Relaxed structures from a DFT study of Zn on Ta's site in LiTaO3 (R3c)

They can include metastable forms and reference structures, such as a clean host or a free molecule. Learned potentials proposed many of the starting structures, and made any amorphous part.

A periodic cell (Li16O48Ta15Zn, charge +2, net moment 1 μB), relaxed in DD-RSH-CAM:
80
Lattice="5.1374 -8.8982 0 -5.1374 -8.8982 0 -5.1374 -2.9661 -9.201" pbc="T T T"
Li -5.157 -11.887 -9.187
Li -2.589 -7.46 -9.162
Li -7.688 -7.402 -9.172
Ta -5.159 -14.853 -8.504
Ta -7.743 -10.355 -8.472
Ta -2.604 -10.443 -8.463
Ta -5.096 -5.916 -8.455
O -4.204 -19.177 -7.583
O -1.585 -15.019 -7.47
O -1.844 -11.812 -7.488
O -4.287 -10.624 -7.51
O -1.958 -8.938 -7.473
O -7.065 -8.8 -7.513
O -4.101 -7.291 -7.504
O -4.346 -4.558 -7.454
O -4.118 -16.037 -7.409
O -6.718 -15.129 -7.422
O -4.633 -13.33 -7.442
O -6.797 -11.657 -7.443
Zn -0.016 -11.805 -7.188
Li -2.72 -13.423 -6.987
Li -5.149 -8.907 -7.001
Li -5.134 -17.672 -6.929
Li -7.652 -13.436 -6.918
Ta -2.487 -16.315 -6.191
Ta -5.196 -11.823 -6.195
Ta -2.617 -7.501 -6.188
Li -5.159 -14.863 -5.582
O -3.061 -14.672 -5.249
O -6.291 -13.137 -5.234
O -3.589 -12.124 -5.153
O -5.823 -10.336 -5.178
O -3.573 -8.794 -5.171
O -0.92 -7.809 -5.246
O -6.03 -7.626 -5.175
O -3.148 -5.962 -5.155
O -3.547 -17.52 -5.137
O -0.444 -10.702 -5.095
O 1.376 -11.886 -5.03
O 0.139 -11.792 -4.666
Li -2.586 -10.478 -4.514
Li 2.57 -10.244 -4.481
Li -4.995 -6.127 -4.386
Ta -5.145 -8.943 -3.91
Ta -2.839 -13.383 -3.756
Ta 0.075 -8.743 -3.786
Ta -2.478 -4.609 -3.777
O 0.919 -13.64 -2.961
O -2.007 -11.833 -2.972
O -1.582 -14.562 -2.948
O 1.044 -10.16 -2.907
O -1.575 -9.164 -2.917
O -4.579 -7.422 -2.858
O -2.004 -2.994 -2.884
O -1.588 -18.064 -2.845
O -4.344 -13.512 -2.786
O -4.152 -10.172 -2.833
O 0.689 -7.333 -2.813
O -1.591 -5.858 -2.801
Li -0.028 -11.896 -2.322
Li -2.616 -7.497 -2.239
Li 2.625 -7.421 -2.221
Li -0.085 -2.916 -2.183
Ta -0.009 -14.822 -1.565
Ta -2.557 -10.406 -1.577
Ta 2.536 -10.411 -1.559
Ta -0.031 -5.953 -1.432
Li -5.147 -8.91 -1.032
O -3.5 -6.124 -0.664
O -1.06 -16.14 -0.648
O -0.642 -13.314 -0.583
O -3.561 -11.707 -0.617
O 1.548 -11.703 -0.567
O -0.941 -10.626 -0.59
O 1.907 -8.877 -0.628
O -3.179 -8.848 -0.639
O -1.002 -7.28 -0.553
O 1.612 -6.142 -0.556
O -0.928 -1.737 -0.62
O -0.657 -4.434 -0.538

A periodic cell (Li16O48Ta15Zn, charge +1), relaxed in DD-RSH-CAM:
80
Lattice="5.1374 -8.8982 0 -5.1374 -8.8982 0 -5.1374 -2.9661 -9.201" pbc="T T T"
Li -2.767 -16.427 -9.16
Li -7.665 -16.294 -9.176
Ta -5.305 -6.244 -8.74
Ta -7.495 -10.402 -8.583
Ta -5.114 -14.837 -8.495
Ta -2.564 -10.388 -8.49
O -1.581 -11.745 -7.68
O -6.559 -11.702 -7.565
O -4.108 -16.151 -7.54
O -6.746 -15.065 -7.54
O -1.609 -15.056 -7.503
O -4.474 -13.326 -7.527
O -4.169 -10.593 -7.504
O -7.1 -8.883 -7.522
O -1.965 -8.839 -7.513
O -4.159 -7.167 -7.541
O -3.945 -19.776 -7.266
Li -2.546 -13.407 -7.05
Li -7.397 -13.374 -6.857
Li -5.123 -8.89 -6.825
Li -0.022 -9.001 -6.745
O -3.837 -3.188 -6.564
Ta -2.612 -16.315 -6.163
Ta -5.063 -11.86 -6.182
Ta -2.552 -7.393 -6.21
Zn -0.677 -11.791 -5.992
O -3.189 -5.76 -5.334
O -3.636 -17.605 -5.224
O -3.254 -14.83 -5.192
O -6.116 -13.146 -5.233
O -3.457 -12.085 -5.202
O -5.689 -10.345 -5.207
O -0.828 -10.145 -5.154
O -3.608 -8.631 -5.222
O -6.115 -7.67 -5.206
O -0.991 -7.555 -5.174
O -3.39 -2.948 -5.249
O -1.053 -13.381 -5.104
Li -5.142 -14.819 -4.704
Li -5.096 -5.953 -4.71
Li -7.647 -10.261 -4.628
Li -2.665 -10.311 -4.5
Ta -2.482 -13.393 -3.907
Ta -0.08 -8.989 -3.909
Ta -5.137 -8.867 -3.89
Ta -2.565 -4.498 -3.895
O -1.594 -5.773 -2.952
O -1.98 -2.919 -2.975
O -1.619 -18.054 -2.925
O -4.268 -13.566 -2.926
O 0.952 -13.59 -2.922
O -2.004 -11.857 -2.855
O -4.107 -10.173 -2.933
O 0.98 -10.203 -2.9
O -4.511 -7.355 -2.924
O 0.652 -7.383 -2.937
O -1.613 -14.69 -2.814
Li -5.14 -11.831 -2.792
O -1.649 -9.101 -2.805
Li -0.023 -11.891 -2.291
Li 2.614 -7.495 -2.287
Li -2.585 -7.424 -2.349
Ta 0.127 -6.015 -1.764
Ta -0.016 -14.844 -1.587
Ta 2.552 -10.393 -1.608
Ta -2.589 -10.391 -1.547
O 1.953 -8.843 -0.678
O -0.971 -7.289 -0.668
O -1.017 -16.129 -0.617
O -0.579 -13.308 -0.624
O 1.564 -11.691 -0.626
O -0.956 -10.638 -0.6
O 1.612 -6.13 -0.622
O -0.802 -4.571 -0.628
O -0.966 -1.747 -0.564
O -3.652 -11.652 -0.526
O -3.225 -8.909 -0.522
O -3.557 -6.261 -0.533
Li 0.055 -8.967 -0.016
Li 5.034 -8.856 -0.028

A periodic cell (Li16O48Ta15Zn, net moment 1 μB), relaxed in DD-RSH-CAM:
80
Lattice="5.1374 -8.8982 0 -5.1374 -8.8982 0 -5.1374 -2.9661 -9.201" pbc="T T T"
Li -5.14 -11.929 -9.196
Li -2.588 -7.418 -9.158
Ta -5.159 -14.858 -8.483
Ta -2.611 -10.392 -8.488
Ta -5.109 -5.905 -8.495
Ta -7.748 -10.377 -8.437
O -1.776 -11.81 -7.654
O -4.498 -4.396 -7.674
O -4.223 -19.314 -7.592
O -4.11 -16.069 -7.47
O -6.79 -15.076 -7.534
O -1.62 -15.044 -7.538
O -4.592 -13.284 -7.527
O -4.26 -10.602 -7.517
O -1.971 -8.892 -7.493
O -7.057 -8.833 -7.503
O -4.112 -7.225 -7.511
O -6.782 -11.683 -7.406
Li -2.683 -13.405 -7.069
Li -2.666 -4.493 -7.008
Li -5.118 -8.88 -6.909
Li -0.005 -8.841 -6.827
Zn -0.251 -11.521 -6.56
Ta -2.499 -16.308 -6.202
Ta -5.167 -11.859 -6.189
Ta -2.57 -7.428 -6.179
O -3.553 -17.511 -5.188
O -2.986 -14.662 -5.247
O -6.179 -13.137 -5.16
O -3.49 -12.114 -5.223
O -5.752 -10.337 -5.2
O -0.689 -10.161 -5.198
O -3.573 -8.713 -5.196
O -6.03 -7.633 -5.209
O -0.932 -7.564 -5.225
O -3.152 -5.894 -5.188
O 0.148 -12.835 -5.097
O 1.313 -12.287 -5.013
Li -2.532 -10.394 -4.622
Li 0.046 -6.041 -4.579
Li -2.55 -19.119 -4.471
Li -5.018 -6.032 -4.443
Ta -5.127 -8.92 -3.875
Ta -0.061 -8.942 -3.938
Ta -2.744 -13.33 -3.787
Ta -2.478 -4.582 -3.772
O -1.522 -14.55 -2.96
O -1.933 -11.806 -2.984
O 1.025 -10.201 -2.961
O -1.995 -2.942 -2.954
O -1.636 -18.038 -2.937
O -4.295 -13.535 -2.894
O -4.123 -10.198 -2.904
O -1.632 -9.096 -2.855
O -4.543 -7.38 -2.904
O 0.617 -7.303 -2.946
O 1.008 -13.629 -2.827
O -1.576 -5.88 -2.832
Li 0.011 -11.886 -2.345
Li 2.53 -7.439 -2.333
Li -2.614 -7.486 -2.21
Li -0.076 -2.944 -2.182
Ta -2.562 -10.378 -1.586
Ta 2.525 -10.375 -1.59
Ta 0.008 -14.851 -1.546
Ta -0.012 -6.046 -1.511
O -3.575 -11.715 -0.671
O 1.888 -8.839 -0.686
O -0.961 -1.759 -0.689
O -1.037 -16.141 -0.626
O -0.618 -13.327 -0.584
O 1.538 -11.668 -0.606
O -0.946 -10.634 -0.618
O -3.166 -8.865 -0.599
O -3.477 -6.173 -0.631
O 1.655 -6.141 -0.629
O -0.621 -4.456 -0.648
O -0.976 -7.304 -0.536
Li -2.515 -4.429 -0.012
Li -0.018 -0.076 -0.015

A periodic cell (Li16O48Ta15Zn, charge -2, net moment 1 μB), relaxed in DD-RSH-CAM:
80
Lattice="5.1374 -8.8982 0 -5.1374 -8.8982 0 -5.1374 -2.9661 -9.201" pbc="T T T"
Li -7.632 -7.429 -9.196
Li -2.569 -7.429 -9.194
Li 0.024 -11.88 -8.926
Ta -5.123 -14.841 -8.484
Ta -7.746 -10.369 -8.47
Ta -2.561 -10.414 -8.462
Ta -5.117 -5.917 -8.466
O -4.207 -19.447 -7.606
O -1.639 -11.724 -7.591
O -4.465 -4.45 -7.579
O -4.124 -16.122 -7.514
O -6.768 -15.083 -7.54
O -1.624 -15.066 -7.514
O -4.558 -13.305 -7.511
O -6.733 -11.675 -7.486
O -4.225 -10.605 -7.525
O -1.961 -8.874 -7.486
O -7.082 -8.837 -7.523
O -4.118 -7.243 -7.506
Li -2.639 -4.477 -6.964
Li -5.149 -8.883 -6.93
Li -2.424 -13.337 -6.825
Li -0.032 -9.079 -6.819
Ta -2.576 -16.31 -6.182
Ta -5.148 -11.857 -6.198
Zn -0.091 -11.855 -6.233
Ta -2.546 -7.406 -6.181
O -3.564 -17.601 -5.205
O -3.224 -14.814 -5.218
O -1.102 -13.246 -5.178
O -6.212 -13.115 -5.213
O -3.558 -12.09 -5.2
O -5.744 -10.314 -5.23
O -0.662 -10.229 -5.177
O -3.57 -8.689 -5.198
O -6.08 -7.632 -5.207
O -0.95 -7.583 -5.188
O -3.178 -5.844 -5.25
O -3.415 -3.038 -5.115
Li 0.004 -14.748 -4.694
Li -2.52 -10.403 -4.632
Li -2.528 -19.175 -4.539
Li 0.086 -5.978 -4.484
Ta -2.495 -13.351 -3.932
Ta -0.037 -8.985 -3.927
Ta -5.117 -8.894 -3.89
Ta -2.529 -4.497 -3.823
O -4.229 -13.617 -2.953
O 0.929 -13.552 -2.956
O -1.626 -18.054 -2.945
O -1.576 -14.656 -2.865
O -1.967 -11.817 -2.912
O -4.128 -10.182 -2.913
O 1.034 -10.225 -2.921
O -1.627 -9.118 -2.867
O -4.522 -7.372 -2.912
O 0.613 -7.38 -2.917
O -1.58 -5.801 -2.9
O -1.924 -2.98 -2.842
Li -0.008 -11.871 -2.296
Li 2.52 -7.431 -2.302
Li -2.521 -7.444 -2.189
Li 0.038 -3.057 -2.24
Ta -0.014 -14.852 -1.587
Ta -2.572 -10.382 -1.585
Ta 2.588 -10.385 -1.576
Ta 0.06 -5.958 -1.597
O 1.946 -8.842 -0.663
O -3.49 -6.143 -0.659
O -0.998 -16.108 -0.594
O -0.592 -13.297 -0.631
O -3.576 -11.699 -0.641
O 1.562 -11.664 -0.597
O -0.944 -10.622 -0.614
O -3.165 -8.855 -0.622
O -1 -7.229 -0.62
O 1.659 -6.15 -0.617
O -0.591 -4.418 -0.64
O -0.947 -1.714 -0.604
Li -0.027 -8.873 -0.039

A periodic cell (Li16O48Ta15Zn, charge -3), relaxed in DD-RSH-CAM:
80
Lattice="5.1374 -8.8982 0 -5.1374 -8.8982 0 -5.1374 -2.9661 -9.201" pbc="T T T"
Li 0.001 -11.861 -8.889
Ta -5.139 -14.832 -8.474
Ta -7.727 -10.374 -8.471
Ta -2.565 -10.405 -8.469
Ta -5.117 -5.918 -8.471
O -4.178 -19.447 -7.588
O -1.613 -11.692 -7.588
O -4.474 -4.453 -7.587
O -4.132 -16.126 -7.511
O -1.626 -15.075 -7.513
O -6.761 -15.049 -7.512
O -4.513 -13.306 -7.518
O -6.68 -11.666 -7.509
O -4.218 -10.6 -7.52
O -7.07 -8.838 -7.524
O -1.961 -8.845 -7.519
O -4.118 -7.253 -7.519
Li -5.137 -8.898 -6.932
Li -2.388 -13.304 -6.828
Li -0.044 -9.066 -6.828
Li -2.69 -4.328 -6.822
Ta -2.585 -16.308 -6.18
Ta -5.13 -11.888 -6.182
Ta -2.554 -7.404 -6.179
Zn 0.003 -11.863 -6.142
O -3.558 -17.62 -5.214
O -3.222 -14.82 -5.208
O -1.09 -13.267 -5.181
O -6.1 -13.176 -5.205
O -3.51 -12.068 -5.209
O -5.743 -10.34 -5.214
O -0.664 -10.223 -5.175
O -3.576 -8.704 -5.209
O -6.083 -7.644 -5.208
O -0.948 -7.597 -5.205
O -3.198 -5.9 -5.217
O -3.38 -3.21 -5.175
Li -0.005 -14.781 -4.647
Li -2.519 -10.395 -4.639
Li -2.602 -1.516 -4.647
Li 0.004 -5.932 -4.488
Ta -2.482 -13.342 -3.929
Ta -0.036 -8.975 -3.929
Ta -5.139 -8.899 -3.887
Ta -2.614 -4.377 -3.926
O -1.62 -18.02 -2.912
O -1.565 -14.655 -2.866
O -4.198 -13.584 -2.945
O 0.93 -13.569 -2.906
O -1.942 -11.812 -2.907
O -4.13 -10.188 -2.911
O 1.019 -10.208 -2.904
O -1.634 -9.111 -2.868
O -4.518 -7.376 -2.917
O 0.614 -7.371 -2.945
O -1.549 -5.745 -2.943
O -1.927 -2.924 -2.87
Li 0.001 -11.866 -2.314
Li -2.509 -7.364 -2.262
Li 2.497 -7.389 -2.258
Li 0.019 -3.037 -2.263
Ta 0.001 -5.935 -1.656
Ta 0 -14.847 -1.583
Ta -2.574 -10.374 -1.582
Ta 2.58 -10.38 -1.58
O -1.019 -7.225 -0.651
O -0.604 -4.405 -0.65
O -1.001 -16.112 -0.602
O -0.601 -13.303 -0.611
O -3.576 -11.703 -0.647
O 1.557 -11.669 -0.606
O -0.945 -10.615 -0.605
O -3.174 -8.868 -0.605
O 1.934 -8.843 -0.65
O 1.63 -6.172 -0.65
O -3.486 -6.143 -0.646
O -0.955 -1.713 -0.6
Li -0.021 -8.846 -0.015
Li -2.504 -4.455 -0.011
Li 2.539 -4.501 -0.015

A periodic cell (Li16O48Ta15Zn, charge -2, net moment 1 μB), relaxed in DD-RSH-CAM:
80
Lattice="5.1374 -8.8982 0 -5.1374 -8.8982 0 -5.1374 -2.9661 -9.201" pbc="T T T"
Li -5.138 -11.857 -9.195
Li -2.605 -7.479 -9.198
Li -0.022 -11.881 -8.934
Ta -5.15 -14.844 -8.486
Ta -7.732 -10.377 -8.465
Ta -2.565 -10.409 -8.469
Ta -5.101 -5.907 -8.473
O -4.186 -19.408 -7.594
O -1.621 -11.702 -7.58
O -4.463 -4.431 -7.606
O -4.108 -16.091 -7.501
O -6.758 -15.059 -7.519
O -1.602 -15.026 -7.5
O -4.538 -13.289 -7.545
O -6.703 -11.658 -7.476
O -4.209 -10.607 -7.509
O -1.955 -8.855 -7.518
O -7.066 -8.826 -7.525
O -4.113 -7.242 -7.517
Li -2.547 -13.287 -6.96
Li -5.115 -8.904 -6.93
Li -0.051 -9.027 -6.828
Li -2.701 -4.344 -6.818
Ta -2.543 -16.31 -6.202
Ta -5.13 -11.895 -6.182
Zn 0.068 -11.785 -6.244
Ta -2.557 -7.414 -6.185
O -3.546 -17.565 -5.203
O -3.089 -14.742 -5.227
O -6.082 -13.184 -5.19
O -3.471 -12.11 -5.239
O -5.729 -10.354 -5.205
O -0.634 -10.224 -5.174
O -3.563 -8.712 -5.209
O -6.057 -7.656 -5.22
O -0.94 -7.6 -5.217
O -3.177 -5.907 -5.212
O -3.377 -3.206 -5.175
O -0.918 -13.304 -5.113
Li -2.492 -10.424 -4.686
Li 2.536 -10.412 -4.635
Li -5.057 -6.012 -4.551
Li -0.077 -5.984 -4.479
Ta -0.034 -8.965 -3.931
Ta -5.14 -8.921 -3.892
Ta -2.619 -4.375 -3.929
Ta -2.631 -13.364 -3.827
O -1.922 -11.824 -2.955
O 0.603 -7.328 -2.952
O -1.612 -18.024 -2.915
O 0.909 -13.574 -2.928
O -4.227 -13.534 -2.901
O -4.124 -10.189 -2.907
O 1.025 -10.188 -2.908
O -1.627 -9.098 -2.869
O -4.537 -7.36 -2.943
O -1.552 -5.739 -2.917
O -1.938 -2.929 -2.869
O -1.613 -14.633 -2.842
Li 0.007 -11.863 -2.295
Li -2.552 -7.368 -2.312
Li 2.478 -7.405 -2.242
Li -0.04 -3 -2.193
Ta -0.001 -14.848 -1.582
Ta -2.571 -10.366 -1.592
Ta 2.576 -10.382 -1.587
Ta -0.048 -5.976 -1.598
O -3.566 -11.7 -0.659
O -3.49 -6.152 -0.653
O -1.003 -16.115 -0.609
O -0.596 -13.31 -0.607
O 1.558 -11.667 -0.611
O -0.943 -10.624 -0.622
O -3.164 -8.873 -0.598
O 1.941 -8.847 -0.648
O -1.012 -7.253 -0.614
O 1.608 -6.173 -0.64
O -0.61 -4.418 -0.63
O -0.946 -1.719 -0.617
Li -2.514 -4.438 -0.038

A periodic cell (Li16O48Ta15Zn, charge -1, net moment 2 μB), relaxed in DD-RSH-CAM:
80
Lattice="5.1374 -8.8982 0 -5.1374 -8.8982 0 -5.1374 -2.9661 -9.201" pbc="T T T"
Li -7.679 -7.425 -9.172
Li 0.021 -11.851 -8.999
Ta -5.123 -14.819 -8.493
Ta -7.744 -10.37 -8.472
Ta -2.555 -10.428 -8.457
Ta -5.115 -5.905 -8.453
O -4.208 -19.434 -7.6
O -1.623 -11.741 -7.609
O -4.421 -4.456 -7.579
O -4.107 -16.119 -7.538
O -6.751 -15.106 -7.532
O -1.613 -15.052 -7.488
O -4.548 -13.306 -7.51
O -6.727 -11.677 -7.501
O -4.221 -10.613 -7.524
O -1.926 -8.904 -7.47
O -7.086 -8.835 -7.517
O -4.109 -7.251 -7.512
Li -5.061 -17.808 -6.985
Li -7.708 -13.408 -6.978
Li -5.16 -8.901 -6.929
Li -2.464 -13.324 -6.831
Zn -0.046 -11.931 -6.312
Ta -2.577 -16.305 -6.183
Ta -5.158 -11.847 -6.2
Ta -2.566 -7.436 -6.193
O -3.617 -17.613 -5.24
O -3.235 -14.819 -5.205
O -1.095 -13.239 -5.179
O -6.223 -13.121 -5.229
O -3.574 -12.105 -5.193
O -5.754 -10.316 -5.229
O -3.594 -8.703 -5.212
O -0.945 -7.697 -5.197
O -6.096 -7.634 -5.197
O -3.149 -5.879 -5.24
O -0.786 -10.349 -5.124
O -3.461 -3.065 -5.11
Li 0.009 -14.745 -4.657
Li -2.57 -19.185 -4.565
Li -5.058 -14.764 -4.503
Li -2.682 -10.418 -4.539
Ta -2.487 -13.348 -3.937
Ta -5.136 -8.877 -3.89
Ta 0.019 -8.839 -3.828
Ta -2.517 -4.508 -3.828
O 0.939 -13.564 -2.962
O 1.012 -10.23 -2.974
O -1.632 -18.053 -2.939
O -1.569 -14.648 -2.87
O -4.229 -13.617 -2.934
O -1.963 -11.799 -2.926
O -4.105 -10.174 -2.939
O -4.523 -7.373 -2.913
O 0.671 -7.378 -2.883
O -1.541 -5.803 -2.915
O -1.924 -2.978 -2.854
O -1.587 -9.092 -2.848
Li -5.084 -11.914 -2.285
Li -0.005 -11.876 -2.297
Li -2.528 -7.428 -2.174
Li 2.588 -7.404 -2.225
Ta -0.006 -14.841 -1.591
Ta -2.572 -10.378 -1.584
Ta 2.593 -10.389 -1.58
Ta 0.05 -5.89 -1.549
O -3.588 -11.69 -0.652
O 1.944 -8.842 -0.675
O -3.489 -6.139 -0.658
O -1.012 -16.108 -0.616
O -0.593 -13.294 -0.634
O 1.555 -11.663 -0.616
O -0.951 -10.616 -0.603
O -3.172 -8.848 -0.632
O -0.998 -7.211 -0.629
O 1.651 -6.133 -0.594
O -0.619 -4.4 -0.611
O -0.952 -1.71 -0.6
Li -2.548 -13.352 -0.018
Li -0.028 -8.857 -0.026

A periodic cell (Li16O48Ta15Zn, charge +3), relaxed in DD-RSH-CAM:
80
Lattice="5.1374 -8.8982 0 -5.1374 -8.8982 0 -5.1374 -2.9661 -9.201" pbc="T T T"
Li -2.57 -16.294 -9.181
Li -5.19 -11.882 -9.173
Li -2.554 -7.471 -9.172
Ta -5.15 -14.845 -8.492
Ta -2.64 -10.436 -8.423
Ta -7.734 -10.338 -8.417
Ta -5.083 -5.967 -8.422
Zn -0.033 -11.89 -7.969
O -4.184 -19.273 -7.48
O -1.592 -15.022 -7.46
O -1.834 -11.793 -7.479
O -4.29 -10.624 -7.478
O -1.953 -8.928 -7.463
O -7.068 -8.81 -7.473
O -4.106 -7.31 -7.477
O -4.341 -4.587 -7.456
O -4.115 -16.043 -7.396
O -6.714 -15.132 -7.404
O -4.624 -13.343 -7.403
O -6.775 -11.673 -7.441
Li -5.129 -17.712 -6.954
Li -7.655 -13.428 -6.957
Li -2.685 -13.395 -6.956
Li -5.152 -8.915 -7.005
Ta -2.501 -16.28 -6.176
Ta -5.209 -11.845 -6.166
Ta -2.586 -7.497 -6.175
Li -5.154 -14.843 -5.601
O -3.052 -14.663 -5.223
O -6.293 -13.146 -5.2
O -5.837 -10.337 -5.166
O -3.563 -8.798 -5.168
O -0.912 -7.802 -5.217
O -6.029 -7.609 -5.168
O -3.552 -17.492 -5.111
O -3.608 -12.127 -5.119
O 0.186 -11.8 -5.067
O -0.438 -10.758 -5.141
O -3.142 -5.964 -5.138
O 1.397 -11.734 -5.048
Li -2.558 -19.006 -4.408
Li -2.738 -10.508 -4.436
Li -4.955 -6.1 -4.388
Ta -5.137 -8.921 -3.967
Ta -2.849 -13.389 -3.714
Ta 0.093 -8.681 -3.739
Ta -2.453 -4.657 -3.738
O 0.907 -13.635 -2.991
O -1.996 -11.835 -2.976
O 1.049 -10.164 -2.96
O -1.608 -14.573 -2.888
O -1.547 -9.174 -2.898
O -2.027 -3.014 -2.868
O -1.564 -18.071 -2.834
O -4.367 -13.513 -2.756
O -4.142 -10.148 -2.837
O -4.585 -7.433 -2.835
O 0.719 -7.299 -2.766
O -1.586 -5.904 -2.765
Li -0.038 -11.909 -2.213
Li -2.619 -7.505 -2.173
Li 2.636 -7.425 -2.177
Li -0.076 -2.908 -2.175
Ta -0.013 -14.837 -1.552
Ta -2.575 -10.407 -1.556
Ta 2.547 -10.396 -1.544
Ta -0.029 -5.947 -1.391
Li -5.155 -8.906 -1.345
O -1.02 -16.169 -0.603
O -0.622 -13.311 -0.577
O -3.573 -11.724 -0.62
O 1.537 -11.684 -0.565
O -0.956 -10.633 -0.568
O -3.226 -8.871 -0.601
O 1.901 -8.863 -0.632
O -3.513 -6.14 -0.618
O -0.928 -1.688 -0.589
O -1.014 -7.281 -0.529
O 1.615 -6.132 -0.525
O -0.684 -4.426 -0.525

A periodic cell (Li16O48Ta15Zn, charge +2, atomic moments summing to 0.9 μB), relaxed in r2SCAN:
80
Lattice="5.1374 -8.8982 0 -5.1374 -8.8982 0 -5.1374 -2.9661 -9.201" pbc="T T T"
Li -2.554 -16.312 -9.159
Li -5.151 -11.889 -9.17
Li -2.59 -7.454 -9.147
Ta -5.158 -14.855 -8.51
Ta -7.746 -10.374 -8.468
Ta -2.592 -10.439 -8.458
Ta -5.106 -5.907 -8.446
O -4.212 -19.175 -7.552
O -1.616 -15.007 -7.479
O -4.606 -13.326 -7.453
O -1.857 -11.825 -7.454
O -4.294 -10.602 -7.518
O -1.927 -8.921 -7.481
O -7.044 -8.809 -7.521
O -4.115 -7.306 -7.506
O -4.131 -16.066 -7.416
O -6.734 -15.108 -7.43
O -6.8 -11.693 -7.446
O -4.354 -4.561 -7.405
Zn -0.028 -11.805 -7.19
Li -5.149 -8.907 -6.98
Li -5.144 -17.68 -6.886
Li -2.716 -13.435 -6.948
Li -2.513 -4.534 -6.887
Ta -2.487 -16.329 -6.197
Ta -5.185 -11.821 -6.198
Ta -2.623 -7.496 -6.189
Li -5.151 -14.861 -5.559
O -3.089 -14.685 -5.249
O -6.26 -13.16 -5.228
O -3.553 -12.102 -5.166
O -5.854 -10.33 -5.191
O -3.557 -8.828 -5.184
O -0.912 -7.771 -5.24
O -6.008 -7.603 -5.19
O -3.182 -5.945 -5.166
O -3.539 -17.558 -5.144
O -0.5 -10.64 -5.12
O 1.404 -11.877 -5.05
O 0.104 -11.817 -4.701
Li -2.561 -10.48 -4.512
Li 2.566 -10.257 -4.466
Li -5.011 -6.088 -4.395
Ta -5.139 -8.941 -3.917
Ta -2.828 -13.382 -3.767
Ta 0.071 -8.749 -3.792
Ta -2.483 -4.602 -3.788
O -1.582 -14.596 -2.961
O 0.908 -13.609 -2.956
O -1.973 -11.841 -2.964
O -1.602 -18.038 -2.851
O 1.022 -10.186 -2.905
O -1.6 -9.143 -2.926
O -4.547 -7.416 -2.868
O -1.976 -2.977 -2.902
O -4.361 -13.497 -2.803
O -4.161 -10.204 -2.842
O 0.712 -7.322 -2.827
O -1.593 -5.879 -2.814
Li -0.026 -11.894 -2.326
Li -2.609 -7.497 -2.226
Li 2.626 -7.416 -2.216
Li -0.081 -2.919 -2.17
Ta -0.005 -14.818 -1.568
Ta -2.549 -10.413 -1.582
Ta 2.529 -10.412 -1.561
Ta -0.033 -5.955 -1.433
Li -5.146 -8.913 -1.026
O -3.486 -6.113 -0.658
O -1.04 -16.16 -0.635
O -0.676 -13.306 -0.599
O -3.552 -11.721 -0.605
O 1.56 -11.737 -0.58
O -0.917 -10.6 -0.603
O -3.202 -8.855 -0.628
O 1.89 -8.871 -0.628
O -0.995 -7.309 -0.559
O 1.634 -6.129 -0.567
O -0.923 -1.716 -0.608
O -0.674 -4.426 -0.544

A periodic cell (Li16O48Ta15Zn, charge -1, net moment 2 μB), relaxed in DD-RSH-CAM:
80
Lattice="5.1374 -8.8982 0 -5.1374 -8.8982 0 -5.1374 -2.9661 -9.201" pbc="T T T"
Li -2.588 -7.432 -9.173
Li 0.003 -11.89 -8.997
Ta -5.14 -14.85 -8.492
Ta -7.753 -10.377 -8.461
Ta -2.561 -10.414 -8.456
Ta -5.107 -5.908 -8.471
O -4.219 -19.413 -7.613
O -1.653 -11.738 -7.581
O -4.456 -4.437 -7.599
O -4.113 -16.1 -7.503
O -6.77 -15.076 -7.538
O -1.612 -15.028 -7.503
O -4.567 -13.297 -7.532
O -6.747 -11.674 -7.466
O -4.225 -10.61 -7.512
O -1.957 -8.871 -7.492
O -7.081 -8.834 -7.527
O -4.111 -7.241 -7.514
Li -2.621 -13.316 -6.981
Li -2.618 -4.509 -6.992
Li -5.13 -8.879 -6.929
Li -0.035 -9.005 -6.829
Zn -0.034 -11.79 -6.315
Ta -2.538 -16.312 -6.199
Ta -5.155 -11.861 -6.2
Ta -2.556 -7.414 -6.183
O -3.558 -17.547 -5.194
O -3.11 -14.744 -5.233
O -6.196 -13.126 -5.197
O -3.522 -12.125 -5.232
O -5.738 -10.333 -5.216
O -0.64 -10.231 -5.176
O -3.564 -8.699 -5.198
O -6.057 -7.651 -5.226
O -0.944 -7.585 -5.203
O -3.168 -5.855 -5.241
O -0.923 -13.263 -5.109
O -3.43 -3.042 -5.125
Li -2.498 -10.432 -4.658
Li -5.052 -5.976 -4.567
Li -2.542 -19.164 -4.54
Li 0.022 -6.034 -4.503
Ta -0.042 -8.974 -3.937
Ta -5.122 -8.909 -3.891
Ta -2.648 -13.366 -3.829
Ta -2.529 -4.5 -3.827
O 0.908 -13.556 -2.972
O -1.943 -11.827 -2.963
O -1.622 -18.052 -2.939
O -1.617 -14.637 -2.852
O -4.257 -13.559 -2.916
O -4.124 -10.191 -2.91
O 1.038 -10.2 -2.922
O -1.629 -9.112 -2.869
O -4.543 -7.355 -2.941
O 0.596 -7.329 -2.935
O -1.585 -5.793 -2.883
O -1.946 -2.974 -2.85
Li -0.009 -11.855 -2.296
Li 2.5 -7.437 -2.287
Li -2.569 -7.439 -2.222
Li -0.033 -2.998 -2.173
Ta -0.018 -14.855 -1.58
Ta -2.571 -10.375 -1.588
Ta 2.573 -10.379 -1.579
Ta 0.012 -6.001 -1.545
O -3.574 -11.703 -0.656
O 1.943 -8.841 -0.654
O -3.491 -6.156 -0.671
O -1.005 -16.117 -0.601
O -0.598 -13.31 -0.621
O 1.556 -11.666 -0.601
O -0.943 -10.632 -0.63
O -3.168 -8.867 -0.618
O -0.999 -7.261 -0.596
O 1.637 -6.157 -0.614
O -0.606 -4.43 -0.631
O -0.941 -1.725 -0.627
Li -0.012 -8.914 -0.015
Li -2.514 -4.446 -0.026
